Relaxed structures: TaTi3Si4

One point defect at a time was put into TaTi3Si4: Ti-on-Si antisite (site 2 of 2); Ti vacancy (site 1 of 3); Ta vacancy. The perfect cell has 32 atoms. Its lattice was held, and the atoms relaxed.

A neutral Ti-on-Si antisite (site 2 of 2) in TaTi3Si4 (Pmmm), 32-atom cell, relaxed in PBE:
{"group": "Fmm2", "cell": {"a": 8.813, "b": 14.381, "c": 15.137}, "sites": [["Si", "4a", 0, 0, 0.2844], ["Si", "4a", 0, 0, 0.523], ["Si", "4a", 0, 0, 0.7724], ["Si", "8c", 0, 0.242, 0.0237], ["Si", "8c", 0, 0.2498, 0.2772], ["Si", "16e", 0.23, 0.1231, 0.0247], ["Si", "16e", 0.2475, 0.127, 0.7755], ["Ta", "8c", 0, 0.1243, 0.1585], ["Ta", "8c", 0, 0.1274, 0.6454], ["Ti", "4a", 0, 0, 0.0224], ["Ti", "8b", 0.25, 0.25, 0.1482], ["Ti", "8b", 0.25, 0.25, 0.4021], ["Ti", "8c", 0, 0.1265, 0.8925], ["Ti", "8c", 0, 0.1278, 0.4059], ["Ti", "8d", 0.2485, 0, 0.652], ["Ti", "8d", 0.2491, 0, 0.399]]}

A neutral Ti vacancy (site 1 of 3) in TaTi3Si4 (Pmmm), 32-atom cell, relaxed in PBE:
{"group": "Fmmm", "cell": {"a": 8.813, "b": 14.381, "c": 15.137}, "sites": [["Si", "16j", 0.25, 0.25, 0.1257], ["Si", "16m", 0, 0.1198, 0.1253], ["Si", "16m", 0, 0.127, 0.3776], ["Si", "16n", 0.2323, 0, 0.1275], ["Ta", "16o", 0.2391, 0.123, 0], ["Ti", "4b", 0, 0, 0.5], ["Ti", "8c", 0, 0.25, 0.25], ["Ti", "8h", 0, 0.2492, 0.5], ["Ti", "8i", 0, 0, 0.2582], ["Ti", "16k", 0.25, 0.1251, 0.25]]}

A neutral Ta vacancy in TaTi3Si4 (Pmmm), 32-atom cell, relaxed in PBE:
{"group": "Fmmm", "cell": {"a": 8.813, "b": 14.381, "c": 15.137}, "sites": [["Si", "16j", 0.25, 0.25, 0.124], ["Si", "16m", 0, 0.1196, 0.1247], ["Si", "16m", 0, 0.126, 0.3736], ["Si", "16n", 0.2435, 0, 0.1265], ["Ta", "4b", 0, 0, 0.5], ["Ta", "8h", 0, 0.2483, 0.5], ["Ti", "8c", 0, 0.25, 0.25], ["Ti", "8i", 0, 0, 0.2554], ["Ti", "16k", 0.25, 0.1254, 0.25], ["Ti", "16o", 0.2397, 0.1234, 0]]}
